Relaxed structures from a DFT study of Au on Ga's site in Ga2O3 (C2/m)

They can include metastable forms and reference structures, such as a clean host or a free molecule. Learned potentials proposed many of the starting structures, and made any amorphous part.

A periodic cell (AuGa31O48), relaxed in r2SCAN:
80
Lattice="7.5168 1.5199 -5.6385 -6.1282 7.5993 -0.0024 4.7396 7.5993 5.6432" pbc="T T T"
O 3.418 6.07 -5.309
Ga 5.352 3.031 -4.587
Ga 5.293 6.066 -4.622
O 7.209 3.08 -4.261
O 1.115 7.598 -4.254
Ga 8.194 4.561 -3.978
Ga 2.091 6.099 -3.972
Au 2.673 9.127 -3.809
O 4.876 7.662 -3.471
O 4.943 1.529 -3.427
O 4.918 4.577 -3.445
O 2.585 3.054 -2.23
O 2.549 6.09 -2.18
O 8.713 7.611 -2.194
O 2.555 12.178 -2.193
O 2.287 9.131 -1.939
Ga 5.384 4.6 -1.674
Ga -0.693 6.056 -1.696
Ga 5.392 7.618 -1.676
Ga -0.623 9.14 -1.69
Ga 5.387 10.625 -1.677
O 0.302 4.546 -1.374
O 6.407 6.113 -1.404
O 6.413 9.123 -1.399
O 6.406 12.128 -1.408
O 0.245 7.57 -1.288
O 0.246 10.709 -1.301
Ga 2.232 1.523 -1.144
Ga 2.198 4.551 -1.05
Ga 8.334 6.103 -1.045
Ga 8.339 9.121 -1.025
Ga 2.141 10.725 -0.951
Ga 2.143 7.544 -0.934
O -2.017 6.035 -0.382
O -1.998 9.142 -0.383
O 4.069 10.648 -0.355
O 4.097 13.676 -0.351
O 4.069 4.579 -0.349
O 4.07 7.611 -0.35
O 10.231 9.117 -0.349
O -4.009 7.592 0.076
O 2.026 3.038 0.337
O 8.18 7.603 0.331
O 2.023 6.068 0.389
O 8.175 10.632 0.356
O 2.02 12.188 0.379
O 2.025 9.133 0.454
Ga -2.108 7.589 0.893
Ga -2.244 10.633 1.012
Ga 3.945 12.173 1.046
Ga 3.917 6.076 1.069
Ga 3.914 9.122 1.073
Ga 3.975 15.231 1.053
O 5.823 6.07 1.346
O 5.832 9.123 1.346
O -0.325 4.582 1.393
O -0.292 7.599 1.419
O -0.351 10.614 1.419
O 5.849 12.162 1.364
Ga 6.828 7.596 1.604
Ga 6.832 10.641 1.644
Ga 0.696 6.07 1.694
Ga 0.69 9.126 1.721
Ga 0.658 12.14 1.656
O 3.543 4.535 2.201
O 3.583 7.591 2.225
O -2.68 9.026 2.171
O 3.582 10.66 2.207
O 3.582 13.69 2.186
O 1.227 15.18 3.341
O 1.181 12.12 3.412
O 1.188 9.115 3.469
Ga 4.067 7.589 4.01
Ga 4.041 10.627 3.983
Ga -2.104 12.139 3.972
O 5.06 9.12 4.218
O -1.082 13.646 4.215
Ga 0.825 13.651 4.506
Ga 0.804 10.624 4.614
O 2.705 10.637 5.282

A periodic cell (AuGa31O48, charge +2), relaxed in r2SCAN:
80
Lattice="7.5168 1.5199 -5.6385 -6.1282 7.5993 -0.0024 4.7396 7.5993 5.6432" pbc="T T T"
O 3.458 6.02 -5.321
Ga 5.339 5.959 -4.741
Ga 5.354 2.977 -4.619
O 7.46 2.91 -4.152
O 1.347 7.752 -4.168
Ga 2.167 6.086 -3.957
Ga 8.28 4.576 -3.94
Au 2.799 9.131 -3.779
O 5.035 4.523 -3.487
O 4.543 10.431 -3.452
O 5.029 1.528 -3.424
O 4.529 7.821 -3.446
O 2.595 3.058 -2.253
O 2.555 6.098 -2.164
O 8.718 7.612 -2.182
O 2.552 12.207 -2.15
O 2.304 9.148 -1.918
Ga 5.399 4.624 -1.688
Ga -0.655 6.062 -1.678
Ga 5.301 7.655 -1.672
Ga -0.58 9.166 -1.676
Ga 5.316 10.613 -1.679
O 6.362 6.176 -1.472
O 6.371 12.092 -1.462
O 0.304 4.537 -1.367
O 6.366 9.129 -1.438
O 0.255 10.742 -1.267
Ga 2.242 1.522 -1.19
O 0.24 7.587 -1.224
Ga 2.193 4.553 -1.068
Ga 8.302 6.132 -1.02
Ga 8.304 9.109 -1.035
Ga 2.133 7.547 -0.903
Ga 2.138 10.753 -0.902
O 4.068 4.601 -0.377
O -1.998 5.993 -0.359
O -1.99 9.16 -0.377
O 4.033 7.623 -0.32
O 10.267 9.103 -0.32
O 4.043 10.663 -0.331
O 4.119 13.72 -0.324
O -3.977 7.578 0.053
O 2.033 3.043 0.318
O 8.166 7.619 0.34
O 8.175 10.611 0.343
O 2.004 6.065 0.397
O 2.013 12.231 0.408
O 1.995 9.141 0.463
Ga -2.095 7.589 0.807
Ga -2.236 10.703 0.922
Ga 3.968 15.251 1.031
Ga 3.895 6.087 1.079
Ga 3.895 9.13 1.089
Ga 3.96 12.198 1.052
O 5.803 6.052 1.345
O 5.878 12.198 1.338
O -0.328 4.55 1.404
O 5.817 9.123 1.35
O -0.398 10.581 1.441
O -0.361 7.569 1.483
Ga 6.797 7.585 1.603
Ga 6.82 10.642 1.623
Ga 0.692 6.058 1.709
Ga 0.663 9.095 1.726
Ga 0.63 12.116 1.664
O 3.514 4.521 2.184
O 3.573 7.593 2.238
O 3.592 10.683 2.199
O 3.718 13.751 2.186
O 1.244 15.154 3.338
O 1.193 12.082 3.413
O 1.191 9.085 3.464
Ga 4.084 7.566 4.004
Ga 4.077 10.607 3.953
Ga -2.123 12.122 3.954
O 5.073 9.097 4.245
O -1.083 13.614 4.242
Ga 0.82 13.618 4.477
Ga 0.779 10.578 4.588
O 2.761 10.544 5.279

A periodic cell (AuGa31O48, charge +2, atomic moments summing to 1.8 μB), relaxed in r2SCAN:
80
Lattice="7.5168 1.5199 -5.6385 -6.1282 7.5993 -0.0024 4.7396 7.5993 5.6432" pbc="T T T"
O 3.431 6.055 -5.318
Ga 5.31 3.018 -4.613
Ga 5.299 6.049 -4.642
O 7.297 3.025 -4.254
O 1.228 7.7 -4.215
Ga 8.236 4.608 -3.954
Ga 2.141 6.09 -3.96
Au 2.683 9.144 -3.82
O 4.982 4.547 -3.456
O 4.777 7.679 -3.48
O 4.988 1.534 -3.428
O 2.589 3.054 -2.24
O 2.562 6.098 -2.175
O 8.721 7.608 -2.179
O 2.556 12.183 -2.173
O 2.385 9.139 -1.944
Ga 5.399 4.592 -1.669
Ga -0.66 6.065 -1.677
Ga 5.366 7.61 -1.682
Ga -0.637 9.141 -1.674
Ga 5.355 10.61 -1.684
O 6.392 12.104 -1.453
O 0.307 4.542 -1.367
O 6.396 6.118 -1.413
O 6.39 9.115 -1.426
O 0.279 7.594 -1.293
O 0.287 10.691 -1.339
Ga 2.232 1.534 -1.161
Ga 2.202 4.551 -1.059
Ga 8.319 6.115 -1.025
Ga 8.313 9.114 -1.033
Ga 2.16 7.533 -0.905
Ga 2.163 10.745 -0.907
O 4.074 4.563 -0.358
O -2.013 6.038 -0.383
O -2.009 9.125 -0.372
O 4.066 7.611 -0.339
O 10.239 9.115 -0.329
O 4.068 10.657 -0.34
O 4.11 13.704 -0.327
O -4.034 7.579 0.072
O 2.018 3.029 0.331
O 8.166 7.612 0.345
O 8.158 10.625 0.346
O 2.022 6.056 0.392
O 2.021 9.136 0.437
O 2.021 12.205 0.401
Ga -2.086 7.571 0.875
Ga -2.259 10.641 0.993
Ga 3.949 15.245 1.037
Ga 3.914 6.066 1.071
Ga 3.916 9.125 1.076
Ga 3.955 12.189 1.06
O -0.33 4.584 1.404
O 5.81 6.056 1.368
O -0.299 7.593 1.429
O 5.823 9.123 1.367
O -0.371 10.587 1.397
O 5.864 12.193 1.351
Ga 6.804 7.587 1.607
Ga 6.816 10.647 1.637
Ga 0.708 6.072 1.71
Ga 0.698 9.118 1.723
Ga 0.638 12.12 1.66
O 3.526 4.52 2.198
O 3.572 7.589 2.222
O -2.84 8.951 2.166
O 3.592 10.667 2.207
O 3.662 13.734 2.193
O 1.19 12.097 3.409
O 1.219 15.174 3.356
O 1.201 9.102 3.467
Ga 4.047 7.572 3.995
Ga 4.041 10.629 3.979
Ga -2.115 12.125 3.969
O 5.048 9.105 4.267
O -1.092 13.635 4.252
Ga 0.826 13.621 4.484
Ga 0.791 10.603 4.602
O 2.724 10.606 5.299

A periodic cell (AuGa31O48, charge -2), relaxed in r2SCAN:
80
Lattice="7.5168 1.5199 -5.6385 -6.1282 7.5993 -0.0024 4.7396 7.5993 5.6432" pbc="T T T"
O 3.425 6.085 -5.284
O 7.061 3.229 -4.764
Ga 5.23 3.044 -4.63
Ga 5.334 6.055 -4.629
O 0.999 7.519 -4.345
Ga 8.245 4.444 -3.986
Ga 2.085 6.163 -3.97
Au 1.979 9.529 -3.59
O 4.916 1.536 -3.458
O 5.002 7.568 -3.471
O 4.934 4.553 -3.436
O 2.607 3.028 -2.218
O 2.603 6.065 -2.188
O 8.662 7.594 -2.228
O 2.57 12.193 -2.186
O 2.993 8.999 -1.933
Ga 5.436 4.565 -1.669
Ga -0.663 6.073 -1.694
Ga 5.331 7.609 -1.671
Ga -0.629 9.132 -1.722
Ga 5.394 10.627 -1.668
O 0.329 4.546 -1.382
O 6.395 6.103 -1.385
O 0.352 7.599 -1.411
O 6.386 9.102 -1.393
O 6.388 12.156 -1.361
O 0.334 10.662 -1.336
Ga 2.27 1.472 -1.072
Ga 2.235 4.531 -1.051
Ga 8.304 9.106 -1.079
Ga 8.307 6.086 -1.05
Ga 2.244 7.551 -0.975
Ga 2.27 10.624 -1.044
O 4.113 4.557 -0.352
O -1.965 6.021 -0.384
O 10.159 9.106 -0.398
O -1.943 9.165 -0.399
O 4.059 13.665 -0.376
O 4.127 10.687 -0.292
O 4.138 7.529 -0.233
O -3.955 7.598 0.17
O 2.074 3.032 0.333
O 8.153 7.597 0.323
O 8.124 10.643 0.339
O 2.036 6.056 0.374
O 2.034 9.109 0.415
O 2.042 12.16 0.358
Ga -2.238 7.584 1.002
Ga -2.181 10.635 1.012
Ga 3.928 15.19 1.035
Ga 3.933 6.075 1.107
Ga 3.911 9.112 1.113
Ga 3.944 12.174 1.059
O -0.306 7.574 1.331
O 5.832 9.13 1.333
O -0.274 4.493 1.375
O 5.843 6.064 1.371
O -0.287 10.651 1.384
O 5.845 12.181 1.419
Ga 0.659 6.036 1.646
Ga 6.816 7.602 1.624
Ga 0.659 9.102 1.66
Ga 6.811 10.652 1.674
Ga 0.724 12.159 1.662
O 3.573 4.544 2.211
O -2.494 9.123 2.177
O 3.557 10.654 2.232
O 3.508 13.661 2.21
O 3.557 7.591 2.267
O 1.251 15.186 3.339
O 1.104 9.124 3.433
O 1.138 12.173 3.434
Ga 4.051 10.625 4.015
Ga -2.102 12.173 3.994
Ga 4.071 7.613 4.057
O 5.113 9.123 4.078
O -1.074 13.676 4.217
Ga 0.771 10.669 4.584
Ga 0.843 13.714 4.592
O 2.628 10.688 5.21

A periodic cell (AuGa31O48, charge -1, atomic moments summing to 0.9 μB), relaxed in r2SCAN:
80
Lattice="7.5168 1.5199 -5.6385 -6.1282 7.5993 -0.0024 4.7396 7.5993 5.6432" pbc="T T T"
O 3.415 6.095 -5.283
O 7.091 3.237 -4.713
Ga 5.23 3.051 -4.632
Ga 5.311 6.072 -4.622
O 1.007 7.55 -4.311
Ga 2.089 6.158 -3.962
Au 2.01 9.471 -3.656
O 4.932 1.539 -3.457
O 4.982 7.58 -3.458
O 4.939 4.557 -3.442
O 2.602 3.031 -2.218
O 2.601 6.07 -2.188
O 8.675 7.583 -2.221
O 2.547 12.129 -2.224
O 2.931 9 -1.959
Ga 5.446 4.537 -1.677
Ga -0.679 6.069 -1.684
Ga 5.362 7.586 -1.667
Ga -0.666 9.104 -1.704
Ga 5.41 10.618 -1.667
O 0.321 4.548 -1.378
O 6.411 6.074 -1.388
O 0.343 7.591 -1.406
O 6.399 9.092 -1.395
O 0.369 10.616 -1.443
O 6.399 12.15 -1.373
Ga 2.246 1.491 -1.068
Ga 2.236 4.537 -1.062
Ga 8.316 6.067 -1.063
Ga 8.309 9.101 -1.068
Ga 2.236 7.54 -0.967
Ga 2.268 10.618 -0.98
O 4.123 4.545 -0.36
O -1.995 6.05 -0.377
O 10.171 9.113 -0.385
O -1.968 9.157 -0.386
O 4.065 13.656 -0.38
O 4.14 7.534 -0.253
O 4.131 10.673 -0.301
O -3.994 7.622 0.224
O 2.065 3.042 0.334
O 8.158 7.589 0.329
O 8.126 10.645 0.339
O 2.042 12.149 0.345
O 2.044 6.054 0.371
O 2.045 9.109 0.412
Ga -2.228 7.59 1.017
Ga -2.184 10.635 1.019
Ga 3.916 15.195 1.035
Ga 3.945 6.071 1.091
Ga 3.933 9.103 1.109
Ga 3.95 12.172 1.061
O -0.301 7.595 1.338
O 5.843 9.127 1.343
O -0.275 10.652 1.341
O -0.295 4.553 1.367
O 5.85 6.072 1.378
O 5.848 12.191 1.41
Ga 0.706 3.022 1.617
Ga 6.831 7.604 1.643
Ga 0.678 6.073 1.652
Ga 0.675 9.114 1.67
Ga 6.813 10.658 1.671
Ga 0.722 12.164 1.664
O 3.577 4.543 2.205
O -2.517 9.124 2.185
O 3.561 10.652 2.22
O 3.518 13.666 2.206
O 3.555 7.584 2.251
O 1.123 9.12 3.439
O 1.142 12.173 3.436
O 1.239 15.19 3.377
Ga 4.056 7.607 4.033
Ga 4.043 10.629 4.002
Ga -2.094 12.162 3.984
O 5.093 9.12 4.1
O -1.086 13.675 4.24
Ga 0.779 10.664 4.585
Ga 0.824 13.709 4.603
O 2.638 10.689 5.225

A periodic cell (AuGa31O48, charge +1, atomic moments summing to 0.9 μB), relaxed in r2SCAN:
80
Lattice="7.5168 1.5199 -5.6385 -6.1282 7.5993 -0.0024 4.7396 7.5993 5.6432" pbc="T T T"
O 3.426 6.052 -5.32
Ga 5.349 3.015 -4.601
Ga 5.297 6.049 -4.643
O 7.281 3.04 -4.208
O 1.232 7.704 -4.2
Ga 8.227 4.593 -3.956
Ga 2.13 6.102 -3.964
Au 2.71 9.145 -3.811
O 4.972 4.553 -3.456
O 4.787 7.67 -3.482
O 4.981 1.534 -3.424
O 2.585 3.054 -2.241
O 2.555 6.097 -2.175
O 8.719 7.615 -2.186
O 2.559 12.196 -2.172
O 2.31 9.147 -1.936
Ga 5.391 4.604 -1.67
Ga -0.669 6.062 -1.687
Ga 5.364 7.618 -1.686
Ga -0.614 9.15 -1.677
Ga 5.349 10.609 -1.685
O 0.305 4.543 -1.373
O 6.397 6.127 -1.417
O 6.393 9.121 -1.426
O 6.389 12.101 -1.444
O 0.251 7.583 -1.264
O 0.254 10.717 -1.283
Ga 2.228 1.518 -1.171
Ga 2.195 4.552 -1.059
Ga 8.323 6.12 -1.027
Ga 8.323 9.119 -1.028
Ga 2.146 7.551 -0.923
Ga 2.144 10.742 -0.929
O 4.063 4.579 -0.358
O -2.014 6.021 -0.39
O -2.004 9.139 -0.376
O 4.06 7.616 -0.346
O 10.248 9.115 -0.334
O 4.059 10.661 -0.344
O 4.115 13.706 -0.334
O -4.006 7.58 0.058
O 2.017 3.037 0.329
O 8.176 7.615 0.336
O 8.171 10.626 0.35
O 2.015 6.069 0.389
O 2.018 12.208 0.399
O 2.016 9.141 0.454
Ga -2.102 7.57 0.855
Ga -2.262 10.644 0.981
Ga 3.983 15.253 1.042
Ga 3.905 6.075 1.067
Ga 3.909 9.128 1.076
Ga 3.953 12.187 1.051
O 5.809 6.059 1.348
O 5.825 9.127 1.343
O 5.865 12.191 1.35
O -0.329 4.583 1.4
O -0.318 7.594 1.443
O -0.386 10.59 1.43
Ga 6.809 7.591 1.593
Ga 6.822 10.647 1.634
Ga 0.699 6.075 1.703
Ga 0.684 9.116 1.723
Ga 0.632 12.122 1.656
O 3.524 4.522 2.193
O 3.575 7.591 2.221
O -2.853 8.946 2.172
O 3.592 10.673 2.206
O 3.668 13.731 2.182
O 1.229 15.17 3.33
O 1.183 12.101 3.407
O 1.197 9.105 3.468
Ga 4.065 7.577 3.996
Ga 4.049 10.621 3.978
Ga -2.111 12.125 3.961
O 5.056 9.108 4.231
O -1.089 13.632 4.228
Ga 0.82 13.638 4.478
Ga 0.794 10.607 4.606
O 2.727 10.607 5.295

A periodic cell (AuGa31O48), relaxed in r2SCAN:
80
Lattice="7.5168 1.5199 -5.6385 -6.1282 7.5993 -0.0024 4.7396 7.5993 5.6432" pbc="T T T"
O 3.399 6.04 -5.333
Ga 5.307 2.993 -4.622
Ga 5.26 5.987 -4.528
O 7.227 3.032 -4.26
O 1.117 7.616 -4.262
Ga 8.206 4.56 -3.954
Ga 2.139 6.105 -3.958
Ga 2.097 9.127 -3.933
O 4.956 1.491 -3.465
O 4.908 4.433 -3.423
O 4.61 7.175 -3.234
O 2.416 3.116 -2.249
O 2.364 6.093 -2.152
O 8.726 7.578 -2.174
O 2.584 9.127 -2.173
O 2.622 12.164 -2.2
Ga 5.418 4.555 -1.662
Ga -0.675 6.109 -1.655
Ga -0.687 9.189 -1.708
Ga 5.43 10.602 -1.661
Ga 5.372 7.514 -1.64
O 6.39 9.052 -1.432
O 0.355 10.675 -1.402
O 6.425 12.129 -1.423
O 0.231 4.567 -1.287
O 6.449 6.044 -1.32
O 0.241 7.658 -1.279
Ga 2.218 1.591 -1.104
Ga 2.156 4.579 -1.025
Ga 8.343 6.069 -1.021
Ga 2.181 7.616 -1.006
Ga 8.311 9.094 -1.047
Ga 2.232 10.66 -1.031
O -2.08 9.504 -0.58
O 4.071 4.655 -0.371
O 10.218 9.105 -0.362
O -2.042 6.018 -0.317
O 4.064 7.606 -0.304
O 4.113 10.638 -0.343
O 4.106 13.681 -0.344
O 8.137 10.604 0.322
O 1.999 3.087 0.362
O 2.012 6.093 0.396
O -4.097 7.62 0.355
O 8.17 7.59 0.363
O 2.04 9.142 0.372
O 2.065 12.161 0.375
Au -2.178 7.585 1.003
Ga -2.196 10.706 0.964
Ga 3.944 15.188 1.03
Ga 3.922 6.1 1.057
Ga 3.933 9.12 1.062
Ga 3.943 12.173 1.066
O -0.288 10.661 1.347
O 5.842 12.206 1.323
O 5.837 6.096 1.415
O 5.842 9.115 1.36
O -0.347 4.552 1.459
O -0.238 7.592 1.489
Ga 6.798 10.669 1.617
Ga 0.719 6.03 1.71
Ga 6.851 7.61 1.676
Ga 0.719 9.162 1.674
Ga 0.709 12.176 1.658
O 3.578 4.567 2.197
O 3.562 7.609 2.223
O -2.547 9.19 2.178
O 3.601 10.645 2.217
O 3.579 13.695 2.225
O 1.18 9.107 3.442
O 1.204 12.145 3.428
O 1.185 15.198 3.46
Ga 4.043 7.588 3.986
Ga 4.041 10.629 3.999
Ga -2.095 12.135 3.972
O 5.039 9.104 4.29
O -1.095 13.661 4.275
Ga 0.81 10.619 4.592
Ga 0.8 13.648 4.571
O 2.695 10.606 5.302

A periodic cell (AuGa31O48, atomic moments summing to 1.9 μB), relaxed in r2SCAN:
80
Lattice="7.5168 1.5199 -5.6385 -6.1282 7.5993 -0.0024 4.7396 7.5993 5.6432" pbc="T T T"
O 3.399 6.059 -5.293
Ga 5.3 3.022 -4.591
Ga 5.307 6.023 -4.593
O 7.207 3.048 -4.251
O 1.073 7.591 -4.243
Ga 8.222 4.558 -3.964
Ga 2.088 6.079 -3.975
Ga 2.052 9.118 -3.96
O 4.945 1.507 -3.436
O 4.931 4.524 -3.424
O 4.836 7.423 -3.354
O 2.543 3.054 -2.217
O 2.522 6.084 -2.193
O 8.731 7.583 -2.163
O 2.559 9.112 -2.199
O 2.558 12.163 -2.191
Ga 5.431 4.553 -1.661
Ga -0.695 6.068 -1.675
Ga -0.697 9.131 -1.674
Ga 5.429 7.577 -1.629
Ga 5.427 10.654 -1.633
O 0.29 4.551 -1.369
O 6.415 9.116 -1.41
O 0.309 10.64 -1.376
O 6.424 12.169 -1.363
O 6.432 6.066 -1.344
O 0.263 7.601 -1.324
Ga 2.175 1.542 -1.067
Ga 2.197 4.564 -1.045
Ga 8.333 6.071 -1.022
Ga 2.192 7.599 -1.032
Ga 8.33 9.118 -1.042
Ga 2.213 10.64 -1.044
O 4.095 4.585 -0.356
O -2.061 5.927 -0.411
O -2.064 9.27 -0.415
O 4.088 7.608 -0.337
O 10.22 9.114 -0.338
O 4.093 10.641 -0.334
O 4.092 13.669 -0.339
O 2.01 3.062 0.343
O -4.227 7.6 0.284
O 2.049 9.136 0.349
O 2.046 6.074 0.352
O 8.158 7.599 0.36
O 8.15 10.625 0.356
O 2.031 12.155 0.362
Ga 3.93 6.101 1.042
Au -2.203 7.598 1.03
Ga -2.214 10.695 1.032
Ga 3.916 15.192 1.043
Ga 3.928 9.127 1.053
Ga 3.914 12.159 1.056
O -0.299 4.563 1.408
O 5.832 6.091 1.39
O 5.834 9.117 1.371
O -0.301 10.634 1.382
O 5.818 12.164 1.382
O -0.142 7.599 1.48
Ga 0.767 6.04 1.699
Ga 6.84 7.605 1.678
Ga 0.765 9.159 1.694
Ga 6.815 10.647 1.658
Ga 0.69 12.162 1.658
O 3.55 4.595 2.203
O 3.547 7.61 2.206
O 3.55 10.642 2.212
O 3.548 13.68 2.206
O -2.681 9.294 2.28
O 1.155 12.143 3.428
O 1.185 15.198 3.447
O 1.21 9.134 3.47
Ga 4.02 7.599 3.979
Ga 4.018 10.643 3.986
Ga -2.11 12.154 3.974
O 5.015 9.123 4.249
O -1.116 13.674 4.257
Ga 0.806 10.64 4.611
Ga 0.788 13.657 4.577
O 2.699 10.617 5.305

A periodic cell (AuGa31O48, charge +2), relaxed in r2SCAN:
80
Lattice="7.5168 1.5199 -5.6385 -6.1282 7.5993 -0.0024 4.7396 7.5993 5.6432" pbc="T T T"
O 3.425 6.101 -5.292
Ga 5.286 3.02 -4.596
Ga 5.307 5.992 -4.6
O 7.198 3.038 -4.264
O 1.068 7.593 -4.246
Ga 8.21 4.55 -3.974
Ga 2.085 6.08 -3.982
Ga 2.014 9.116 -3.916
O 4.923 1.504 -3.433
O 4.92 4.54 -3.425
O 4.958 7.577 -3.429
O 2.586 3.055 -2.205
O 2.565 6.097 -2.204
O 8.697 7.59 -2.186
O 2.575 9.116 -2.185
O 2.576 12.146 -2.208
Ga 5.418 4.55 -1.658
Ga -0.654 6.074 -1.706
Ga -0.67 9.113 -1.699
Ga 5.447 7.599 -1.596
Ga 5.439 10.638 -1.599
O 0.294 4.551 -1.361
O 6.42 6.07 -1.394
O 6.429 9.121 -1.396
O 0.287 10.631 -1.371
O 6.414 12.169 -1.397
O 0.28 7.598 -1.312
Ga 2.144 1.569 -1.097
Ga 2.208 4.577 -1.048
Ga 8.329 6.067 -1.034
Ga 2.209 7.6 -1.025
Ga 8.334 9.112 -1.032
Ga 2.202 10.641 -1.033
O -2.037 6.071 -0.35
O 4.09 4.569 -0.345
O 4.092 7.604 -0.338
O -2.042 9.129 -0.345
O 10.206 9.115 -0.337
O 4.088 10.632 -0.34
O 4.079 13.672 -0.337
O 2.023 12.152 0.346
O 2.039 3.022 0.355
O 2.03 6.079 0.354
O -4.116 7.599 0.391
O 8.144 7.596 0.358
O 2.028 9.118 0.357
O 8.147 10.643 0.35
Au -2.194 7.598 0.965
Ga -2.211 10.728 1.045
Ga 3.901 15.189 1.033
Ga 3.924 6.101 1.06
Ga 3.922 9.126 1.067
Ga 3.909 12.156 1.052
O -0.313 4.552 1.374
O 5.826 6.089 1.404
O 5.83 9.124 1.397
O -0.316 10.647 1.379
O 5.82 12.165 1.382
O -0.261 7.599 1.45
Ga 0.741 6.027 1.686
Ga 6.834 7.607 1.685
Ga 0.739 9.172 1.685
Ga 6.823 10.65 1.664
Ga 0.699 12.169 1.655
O 3.53 4.582 2.22
O 3.539 7.606 2.209
O -2.566 9.136 2.209
O 3.539 10.643 2.209
O 3.528 13.68 2.209
O 1.181 9.115 3.449
O 1.187 12.146 3.432
O 1.158 15.203 3.48
Ga 4.001 7.604 3.978
Ga 4.015 10.643 3.976
Ga -2.122 12.166 3.99
O 5.006 9.12 4.284
O -1.124 13.687 4.291
Ga 0.76 13.636 4.54
Ga 0.805 10.628 4.598
O 2.691 10.637 5.293

A periodic cell (AuGa31O48, charge -2), relaxed in r2SCAN:
80
Lattice="7.5168 1.5199 -5.6385 -6.1282 7.5993 -0.0024 4.7396 7.5993 5.6432" pbc="T T T"
O 3.406 6.008 -5.321
Ga 5.361 6.028 -4.675
Ga 5.362 3.007 -4.597
O 7.264 3.064 -4.272
O 1.126 7.575 -4.289
Ga 2.128 6.063 -3.985
Ga 2.116 9.117 -4.006
Au 4.769 9.12 -3.669
O 4.978 4.497 -3.468
O 5.027 1.504 -3.436
O 4.754 7.118 -3.267
O 2.547 3.055 -2.241
O 2.45 6.08 -2.189
O 8.734 7.588 -2.189
O 2.342 9.121 -2.163
O 2.487 12.176 -2.17
Ga 5.439 4.605 -1.706
Ga -0.753 6.08 -1.635
Ga 5.445 7.61 -1.618
Ga -0.716 9.144 -1.631
Ga 5.439 10.62 -1.645
O 0.273 4.561 -1.38
O 6.445 12.137 -1.363
O 6.449 6.097 -1.314
O 0.231 7.597 -1.324
O 6.483 9.116 -1.255
O 0.265 10.683 -1.325
Ga 2.248 1.501 -1.06
Ga 2.174 4.56 -1.065
Ga 8.4 9.118 -1.052
Ga 8.348 6.089 -1.028
Ga 2.139 7.597 -1.023
Ga 2.169 10.652 -1.024
O 4.09 4.639 -0.404
O -2.076 5.901 -0.398
O 4.065 7.637 -0.35
O 10.282 9.098 -0.356
O -2.072 9.297 -0.418
O 4.081 10.629 -0.352
O 4.122 13.655 -0.374
O -4.358 7.59 0.094
O 2.008 3.103 0.296
O 2.031 6.101 0.353
O 8.22 7.591 0.363
O 2.029 9.142 0.381
O 8.205 10.607 0.359
O 2.05 12.167 0.375
Ga -2.178 10.694 0.93
Ga 3.919 6.121 1.028
Ga 3.943 12.163 1.04
Ga 3.913 9.128 1.057
Ga 3.973 15.181 1.058
O -0.269 4.555 1.403
O 5.843 6.096 1.35
O 5.834 9.111 1.374
O -0.297 10.649 1.394
O 5.848 12.145 1.35
O -0.262 7.602 1.462
Ga 6.858 7.604 1.642
Ga 6.846 10.628 1.635
Ga 0.771 3.051 1.672
Ga 0.696 6.104 1.67
Ga 0.681 9.105 1.677
Ga 0.698 12.166 1.66
O 3.567 4.615 2.147
O 3.58 7.614 2.215
O 3.573 10.655 2.192
O 3.606 13.672 2.2
O -2.795 9.605 2.346
O 1.215 9.129 3.447
O 1.181 12.136 3.414
O 1.265 15.188 3.376
Ga -2.09 12.112 3.911
Ga 4.119 7.577 3.983
Ga 4.051 10.636 3.96
O 5.063 9.135 4.173
O -1.071 13.615 4.166
Ga 0.826 10.632 4.591
Ga 0.852 13.678 4.592
O 2.729 10.58 5.27

A periodic cell (AuGa31O48, charge -1, atomic moments summing to 1 μB), relaxed in r2SCAN:
80
Lattice="7.5168 1.5199 -5.6385 -6.1282 7.5993 -0.0024 4.7396 7.5993 5.6432" pbc="T T T"
Ga 5.315 2.996 -4.609
Ga 5.28 6.011 -4.572
O 7.227 3.04 -4.25
O 1.113 7.606 -4.252
Ga 8.214 4.564 -3.952
Ga 2.146 6.103 -3.953
Ga 2.11 9.126 -3.966
O 4.966 1.492 -3.454
O 4.921 4.45 -3.432
O 4.581 7.146 -3.244
O 2.438 3.087 -2.237
O 8.743 7.577 -2.156
O 2.565 9.124 -2.187
O 2.578 12.181 -2.187
O 2.371 6.084 -2.148
Ga 5.423 4.566 -1.671
Ga 5.368 7.542 -1.674
Ga -0.697 9.177 -1.684
Ga 5.418 10.634 -1.667
Ga -0.693 6.088 -1.647
O 6.387 9.078 -1.437
O 0.343 10.673 -1.393
O 6.432 12.142 -1.385
O 0.251 4.554 -1.31
O 6.439 6.068 -1.326
O 0.239 7.642 -1.292
Ga 2.214 1.553 -1.067
Ga 2.166 4.565 -1.027
Ga 8.335 6.075 -1.014
Ga 2.173 7.615 -1.013
Ga 8.314 9.104 -1.048
Ga 2.229 10.659 -1.042
O -2.084 9.482 -0.551
O 4.083 4.644 -0.372
O -2.061 5.9 -0.396
O 10.227 9.102 -0.353
O 4.069 7.618 -0.322
O 4.107 10.651 -0.334
O 4.108 13.676 -0.343
O -4.184 7.611 0.28
O 8.143 10.597 0.338
O 8.127 13.622 0.315
O 1.989 3.098 0.353
O 2.036 6.086 0.384
O 8.173 7.595 0.364
O 2.054 9.156 0.359
O 2.054 12.166 0.377
Ga 3.931 6.108 1.04
Ga -2.207 10.689 0.994
Ga 3.951 15.188 1.038
Au -2.172 7.584 1.088
Ga 3.937 9.13 1.05
Ga 3.941 12.175 1.065
O 5.842 9.118 1.349
O 5.841 12.198 1.347
O 5.84 6.1 1.393
O -0.288 10.646 1.364
O -0.328 4.567 1.46
O -0.126 7.601 1.507
Ga 6.803 10.666 1.633
Ga 0.757 6.038 1.715
Ga 6.85 7.613 1.673
Ga 0.759 9.165 1.691
Ga 0.696 12.172 1.659
O 3.583 4.596 2.193
O 3.566 7.618 2.213
O 3.591 10.648 2.215
O 3.58 13.692 2.219
O -2.69 9.335 2.266
O 1.169 12.138 3.423
O 1.197 15.198 3.44
O 1.21 9.125 3.466
Ga 4.045 7.586 3.983
Ga 4.037 10.631 3.997
Ga -2.091 12.137 3.968
O 5.033 9.109 4.263
O -1.094 13.66 4.254
Ga 0.811 10.628 4.604
Ga 0.816 13.661 4.591
O 2.702 10.589 5.304
